Relaxed structures: HfTa2Nb5N8

One point defect at a time was put into HfTa2Nb5N8: N vacancy (site 2 of 8); N vacancy (site 7 of 8). The perfect cell has 32 atoms. Its lattice was held, and the atoms relaxed.

A neutral N vacancy (site 2 of 8) in HfTa2Nb5N8 (P1), 32-atom cell, relaxed in r2SCAN:
31
Lattice="0 5.9643 0 -1.1591 -2.9821 5.0381 11.4503 -1.4911 -0.0174" pbc="T T T"
Nb 4.255 1.49 0.095
Nb 4.259 4.474 0.095
N 2.682 0.001 0.626
N 2.723 2.983 0.62
Nb 1.131 1.515 1.159
Nb 1.132 4.452 1.158
Hf 9.718 -1.492 1.347
N 5.434 0.001 1.264
Hf 9.723 1.49 1.345
N 5.439 2.981 1.264
N 8.113 0.003 1.895
N 8.113 2.977 1.895
Ta 6.603 -1.491 2.412
Ta 6.602 1.49 2.412
N -0.55 -1.487 2.559
Nb 3.671 0.001 2.613
N -0.55 1.488 2.559
Nb 3.674 2.982 2.615
N 2.142 -1.481 3.155
N 2.142 1.483 3.155
Nb 0.584 0 3.676
Nb 0.559 2.983 3.667
N 4.857 -1.49 3.758
N 4.858 1.488 3.758
Ta 9.166 -2.972 3.864
Ta 9.167 -0.013 3.864
N 7.583 1.49 4.349
N 7.578 -1.492 4.364
Nb 6.028 -2.984 4.916
Nb 6.033 0.002 4.916
N -1.13 0 5.009

A neutral N vacancy (site 2 of 8) in HfTa2Nb5N8 (P1), 32-atom cell, relaxed in PBEsol (doubtful: it relaxed to a cell whose proportions differ from the given one's by over 8%):
31
Lattice="0 5.9453 0 -1.1545 -2.9726 5.0184 11.3211 -1.4863 -0.0367" pbc="T T T"
Nb 4.205 1.486 0.087
Nb 4.209 4.461 0.087
N 2.647 0.002 0.62
N 2.694 2.974 0.617
N 5.367 0.002 1.244
Nb 1.122 1.51 1.153
N 5.372 2.971 1.243
Nb 1.125 4.438 1.154
Hf 9.609 -1.487 1.325
Hf 9.61 1.486 1.324
N 8.015 0.001 1.871
N 8.015 2.97 1.871
Ta 6.518 -1.486 2.387
Ta 6.52 1.485 2.388
N -0.544 -1.484 2.549
N -0.545 1.484 2.549
Nb 3.624 0.001 2.596
Nb 3.629 2.973 2.598
N 2.115 -1.48 3.138
N 2.115 1.481 3.138
N 4.794 -1.484 3.738
Nb 0.576 0 3.661
N 4.795 1.483 3.737
Nb 0.549 2.973 3.653
Ta 9.054 -2.963 3.831
Ta 9.056 -0.012 3.831
N 7.481 -1.487 4.33
N 7.493 1.486 4.319
Nb 5.951 -2.976 4.885
Nb 5.957 0.002 4.885
N -1.125 0 4.991

A neutral N vacancy (site 7 of 8) in HfTa2Nb5N8 (P1), 32-atom cell, relaxed in r2SCAN:
31
Lattice="0 5.9643 0 -1.1591 -2.9821 5.0381 11.4503 -1.4911 -0.0174" pbc="T T T"
Nb 4.261 1.492 0.096
Nb 4.244 4.472 0.105
N 2.722 0 0.626
N 2.722 2.983 0.626
Nb 1.188 1.492 1.14
Nb 1.176 4.473 1.147
N 5.441 0.011 1.26
N 5.443 2.969 1.261
Hf 9.71 -1.485 1.358
Hf 9.713 1.488 1.359
N 8.103 0 1.907
N 8.101 2.982 1.906
Ta 6.582 -1.491 2.406
Ta 6.588 1.489 2.409
N -0.553 -1.491 2.525
N -0.521 1.492 2.549
Nb 3.657 -0.009 2.604
Nb 3.66 2.989 2.605
N 2.144 -1.491 3.142
Nb 0.605 -0.012 3.68
Nb 0.608 2.996 3.681
N 4.858 -1.492 3.771
N 4.832 1.489 3.752
Ta 9.153 -2.981 3.885
Ta 9.143 0.002 3.877
N 7.568 -1.49 4.352
N 7.567 1.489 4.354
Nb 6.018 -2.983 4.913
Nb 6.016 -0.001 4.912
N -1.147 0.019 5.026
N -1.145 2.964 5.026

A neutral N vacancy (site 7 of 8) in HfTa2Nb5N8 (P1), 32-atom cell, relaxed in PBEsol (doubtful: it relaxed to a cell whose proportions differ from the given one's by over 8%):
31
Lattice="0 5.9453 0 -1.1545 -2.9726 5.0184 11.3211 -1.4863 -0.0367" pbc="T T T"
Nb 4.209 1.487 0.088
Nb 4.195 4.458 0.097
N 2.69 0 0.62
N 2.69 2.973 0.62
Nb 1.173 1.487 1.134
Nb 1.163 4.458 1.143
N 5.377 0.011 1.241
N 5.379 2.96 1.242
Hf 9.601 -1.481 1.334
Hf 9.604 1.483 1.335
N 8.009 0 1.883
N 8.007 2.973 1.883
Ta 6.499 -1.487 2.383
Ta 6.505 1.485 2.386
N -0.551 -1.486 2.517
N -0.514 1.488 2.542
Nb 3.611 -0.009 2.587
Nb 3.615 2.98 2.589
N 2.115 -1.486 3.125
Nb 0.593 -0.013 3.665
N 4.765 1.485 3.731
Nb 0.597 2.987 3.666
Ta 9.046 -2.972 3.848
N 4.797 -1.487 3.751
Ta 9.038 0.002 3.841
N 7.475 -1.486 4.321
N 7.474 1.485 4.323
Nb 5.94 -2.974 4.883
Nb 5.938 -0.001 4.883
N -1.143 0.019 5.005
N -1.141 2.955 5.005
